Trigonal Nb10Ga7 from first principles

Nb10Ga7 was built from Nb10Ge7 (P-31m) by replacing Ge by Ga.

The geometry is from r2SCAN (500 eV cutoff) under symmetry constraints. Values from PBEsol and the machine-learned potential PET-MAD-S 1.6 follow a separate relaxation.

Computing times, on virtual CPUs of a shared AMD EPYC server
Method | k-points | One run
r2SCAN | 5×5×6 | 67 s on 1 CPU
PBEsol | 5×5×6 | 54 s on 1 CPU
r2SCAN+SOC | 5×5×6 | 83 s on 4 CPUs
PET-MAD-S 1.6 | n/a | under 1 s on 1 CPU
One run is the wall time to compute the 17-atom cell from scratch, at fixed geometry with those k-points, plus any analysis of its bands, orbitals and charges, which differs between methods.

The density of states is a broadened average over interpolated bands, and can be 20% or more from the value at the Fermi level itself.

The crystal is trigonal, P-31m (No. 162), with a = 7.822 Å, c = 5.409 Å. Its sites are Ga 1a (0, 0, 0), 6k (0, 0.6117, 0.232); Nb 2c (1/3, 2/3, 0), 2d (1/3, 2/3, 1/2), 6k (0, 0.2637, 0.285).

At 0 K, PBEsol finds no imaginary vibration at the zone centre.

Formation energy (eV/atom): r2SCAN gives −0.395, PBEsol gives −0.359, PET-MAD-S 1.6 gives −0.388
Volume per atom (Å³): r2SCAN gives 16.86, PBEsol gives 16.50, PET-MAD-S 1.6 gives 16.90
Bulk modulus (GPa): r2SCAN gives 171, PBEsol gives 174, PET-MAD-S 1.6 gives 147
Density of states within 0.4 eV of E_F (states/eV per atom): r2SCAN gives 0.47, PBEsol gives 0.51
Shear modulus (GPa): r2SCAN gives 95, PBEsol gives 95, PET-MAD-S 1.6 gives 78
Debye temperature from elasticity (K): r2SCAN gives 440, PBEsol gives 437, PET-MAD-S 1.6 gives 399
Highest phonon at Γ (cm⁻¹): PBEsol gives 305, PET-MAD-S 1.6 gives 288

It has no band gap in r2SCAN, and the states at the Fermi level are mainly Nb d.